Relaxed structures: Co3Pd4Ni

A uniaxial stress strained Co3Pd4Ni along [010]. Positive strain is tensile. Indices refer to the conventional cell of the ordered crystal (Pmm2). The atoms and the rest of the lattice relaxed, so that the only stress is the imposed one.

Co3Pd4Ni (Pmm2), -1% uniaxial strain along [010], spin-polarized, relaxed in PBEsol:
{"group": "Pmm2", "cell": {"a": 2.661, "b": 4.188, "c": 9.081}, "sites": [["Co", "1a", 0, 0, 0.8295], ["Co", "1b", 0, 0.5, 0.1695], ["Co", "1b", 0, 0.5, 0.6699], ["Ni", "1a", 0, 0, 0.3318], ["Pd", "1c", 0.5, 0, 0.0885], ["Pd", "1c", 0.5, 0, 0.5889], ["Pd", "1d", 0.5, 0.5, 0.4104], ["Pd", "1d", 0.5, 0.5, 0.9115]]}

Co3Pd4Ni (Pmm2), -0.5% uniaxial strain along [010], spin-polarized, relaxed in PBEsol:
{"group": "Pmm2", "cell": {"a": 2.656, "b": 4.209, "c": 9.068}, "sites": [["Co", "1a", 0, 0, 0.8297], ["Co", "1b", 0, 0.5, 0.1693], ["Co", "1b", 0, 0.5, 0.6696], ["Ni", "1a", 0, 0, 0.332], ["Pd", "1c", 0.5, 0, 0.0884], ["Pd", "1c", 0.5, 0, 0.5888], ["Pd", "1d", 0.5, 0.5, 0.4105], ["Pd", "1d", 0.5, 0.5, 0.9116]]}

Co3Pd4Ni (Pmm2), +0.5% uniaxial strain along [010], spin-polarized, relaxed in PBEsol:
{"group": "Pmm2", "cell": {"a": 2.648, "b": 4.252, "c": 9.042}, "sites": [["Co", "1a", 0, 0, 0.8301], ["Co", "1b", 0, 0.5, 0.169], ["Co", "1b", 0, 0.5, 0.6692], ["Ni", "1a", 0, 0, 0.3323], ["Pd", "1c", 0.5, 0, 0.0881], ["Pd", "1c", 0.5, 0, 0.5886], ["Pd", "1d", 0.5, 0.5, 0.4107], ["Pd", "1d", 0.5, 0.5, 0.9118]]}

Co3Pd4Ni (Pmm2), +1% uniaxial strain along [010], spin-polarized, relaxed in PBEsol:
{"group": "Pmm2", "cell": {"a": 2.645, "b": 4.273, "c": 9.029}, "sites": [["Co", "1a", 0, 0, 0.8303], ["Co", "1b", 0, 0.5, 0.1689], ["Co", "1b", 0, 0.5, 0.669], ["Ni", "1a", 0, 0, 0.3325], ["Pd", "1c", 0.5, 0, 0.088], ["Pd", "1c", 0.5, 0, 0.5886], ["Pd", "1d", 0.5, 0.5, 0.4108], ["Pd", "1d", 0.5, 0.5, 0.9119]]}

Co3Pd4Ni (Pmm2), +1% uniaxial strain along [010], other dimensions held, spin-polarized, relaxed in PBEsol:
{"group": "Pmm2", "cell": {"a": 2.652, "b": 4.273, "c": 9.055}, "sites": [["Co", "1a", 0, 0, 0.8302], ["Co", "1b", 0, 0.5, 0.169], ["Co", "1b", 0, 0.5, 0.6692], ["Ni", "1a", 0, 0, 0.3324], ["Pd", "1c", 0.5, 0, 0.0881], ["Pd", "1c", 0.5, 0, 0.5886], ["Pd", "1d", 0.5, 0.5, 0.4108], ["Pd", "1d", 0.5, 0.5, 0.9119]]}
